Relaxed structures: Ni4AuSn

In Ni4AuSn, a fraction x of the Au atoms was replaced by Pd. Every composition used one cell of 12 atoms with 2 of these sites, and the atoms and the lattice relaxed.

Ni4AuSn (C2/m), relaxed in r2SCAN (VASP):
{"group": "C2/m", "cell": {"a": 8.322, "b": 3.602, "c": 5.528, "beta": 108.53}, "sites": [["Au", "2a", 0, 0, 0], ["Ni", "4i", 0.1712, 0.5, 0.3338], ["Ni", "4i", 0.1714, 0.5, 0.8346], ["Sn", "2c", 0, 0, 0.5]]}

Ni8PdAuSn2 (P-1), relaxed in PBEsol (VASP):
{"group": "P-1", "cell": {"a": 4.491, "b": 5.954, "c": 6.485, "alpha": 113.69, "beta": 90.51, "gamma": 104.69}, "sites": [["Au", "1h", 0.5, 0.5, 0.5], ["Ni", "2i", 0.0872, 0.7458, 0.5834], ["Ni", "2i", 0.1589, 0.5013, 0.1705], ["Ni", "2i", 0.342, 0, 0.3298], ["Ni", "2i", 0.4086, 0.7569, 0.9171], ["Pd", "1a", 0, 0, 0], ["Sn", "2i", 0.2464, 0.2461, 0.7544]]}

Ni4PdSn (P-1), relaxed in r2SCAN (VASP):
{"group": "P-1", "cell": {"a": 3.68, "b": 4.484, "c": 5.295, "alpha": 105.75, "beta": 90.0, "gamma": 114.21}, "sites": [["Ni", "2i", 0.3272, 0.6543, 0.1599], ["Ni", "2i", 0.329, 0.6576, 0.6715], ["Pd", "1a", 0, 0, 0], ["Sn", "1b", 0, 0, 0.5]]}

Ni4PdSn (P-1), relaxed in PBEsol (VASP):
{"group": "P-1", "cell": {"a": 3.658, "b": 4.466, "c": 5.274, "alpha": 105.88, "beta": 90.0, "gamma": 114.16}, "sites": [["Ni", "2i", 0.327, 0.654, 0.1591], ["Ni", "2i", 0.3293, 0.6584, 0.6721], ["Pd", "1a", 0, 0, 0], ["Sn", "1b", 0, 0, 0.5]]}
